Relaxed structures: MgH2

Shear strain was applied to MgH2 between [001] and [100]. The strain is the decrease of the right angle between them, in hundredths of a radian. Only the atoms relaxed in the strained cells.

MgH2 (P42/mnm), relaxed in WC (GPAW):
{"group": "P4_2/mnm", "cell": {"a": 4.468, "c": 3.008}, "sites": [["H", "4f", 0.1955, 0.8045, 0.5], ["Mg", "2a", 0, 0, 0]]}

MgH2 (P42/mnm), relaxed in AM05 (SIESTA):
{"group": "P4_2/mnm", "cell": {"a": 4.493, "c": 3.05}, "sites": [["H", "4f", 0.1948, 0.8052, 0.5], ["Mg", "2a", 0, 0, 0]]}

MgH2 (P42/mnm), +2.25% shear strain between [001] and [100], relaxed in PBEsol (Quantum ESPRESSO):
{"group": "P2_1/c", "cell": {"a": 3.008, "b": 4.472, "c": 5.333, "beta": 123.03}, "sites": [["H", "4e", 0.307, 0.6952, 0.3041], ["Mg", "2a", 0, 0, 0]]}

MgH2 (P42/mnm), +2.25% shear strain between [001] and [100], relaxed in WC (GPAW):
{"group": "P2_1/c", "cell": {"a": 3.008, "b": 4.468, "c": 5.33, "beta": 123.06}, "sites": [["H", "4e", 0.307, 0.6951, 0.3041], ["Mg", "2a", 0, 0, 0]]}

MgH2 (P42/mnm), +2.25% shear strain between [001] and [100], relaxed in r2SCAN (VASP):
{"group": "P2_1/c", "cell": {"a": 2.989, "b": 4.472, "c": 5.323, "beta": 122.87}, "sites": [["H", "4e", 0.3069, 0.6951, 0.3044], ["Mg", "2a", 0, 0, 0]]}

MgH2 (P42/mnm), +2.25% shear strain between [001] and [100], relaxed in AM05 (SIESTA):
{"group": "P2_1/c", "cell": {"a": 3.05, "b": 4.493, "c": 5.374, "beta": 123.28}, "sites": [["H", "4e", 0.3074, 0.6943, 0.3047], ["Mg", "2a", 0, 0, 0]]}

MgH2 (P42/mnm), +4.5% shear strain between [001] and [100], relaxed in PBEsol (Quantum ESPRESSO):
{"group": "P2_1/c", "cell": {"a": 3.008, "b": 4.472, "c": 5.277, "beta": 122.14}, "sites": [["H", "4e", 0.3089, 0.6943, 0.303], ["Mg", "2a", 0, 0, 0]]}

MgH2 (P42/mnm), +4.5% shear strain between [001] and [100], relaxed in WC (GPAW):
{"group": "P2_1/c", "cell": {"a": 3.009, "b": 4.468, "c": 5.274, "beta": 122.16}, "sites": [["H", "4e", 0.3087, 0.694, 0.3028], ["Mg", "2a", 0, 0, 0]]}

MgH2 (P42/mnm), +4.5% shear strain between [001] and [100], relaxed in r2SCAN (VASP):
{"group": "P2_1/c", "cell": {"a": 2.99, "b": 4.472, "c": 5.267, "beta": 121.97}, "sites": [["H", "4e", 0.3086, 0.6944, 0.3035], ["Mg", "2a", 0, 0, 0]]}

MgH2 (P42/mnm), +4.5% shear strain between [001] and [100], relaxed in AM05 (SIESTA):
{"group": "P2_1/c", "cell": {"a": 3.05, "b": 4.493, "c": 5.317, "beta": 122.39}, "sites": [["H", "4e", 0.3085, 0.6928, 0.3031], ["Mg", "2a", 0, 0, 0]]}

MgH2 (P42/mnm), +6.75% shear strain between [001] and [100], relaxed in PBEsol (Quantum ESPRESSO):
{"group": "P2_1/c", "cell": {"a": 3.009, "b": 4.472, "c": 5.221, "beta": 121.24}, "sites": [["H", "4e", 0.3101, 0.6926, 0.301], ["Mg", "2a", 0, 0, 0]]}

MgH2 (P42/mnm), +6.75% shear strain between [001] and [100], relaxed in WC (GPAW):
{"group": "P2_1/c", "cell": {"a": 3.01, "b": 4.468, "c": 5.218, "beta": 121.26}, "sites": [["H", "4e", 0.3097, 0.692, 0.3006], ["Mg", "2a", 0, 0, 0]]}

MgH2 (P42/mnm), +6.75% shear strain between [001] and [100], relaxed in r2SCAN (VASP):
{"group": "P2_1/c", "cell": {"a": 2.991, "b": 4.472, "c": 5.212, "beta": 121.06}, "sites": [["H", "4e", 0.3097, 0.6932, 0.3021], ["Mg", "2a", 0, 0, 0]]}

MgH2 (P42/mnm), +6.75% shear strain between [001] and [100], relaxed in AM05 (SIESTA):
{"group": "P2_1/c", "cell": {"a": 3.051, "b": 4.493, "c": 5.26, "beta": 121.5}, "sites": [["H", "4e", 0.3085, 0.6901, 0.3001], ["Mg", "2a", 0, 0, 0]]}
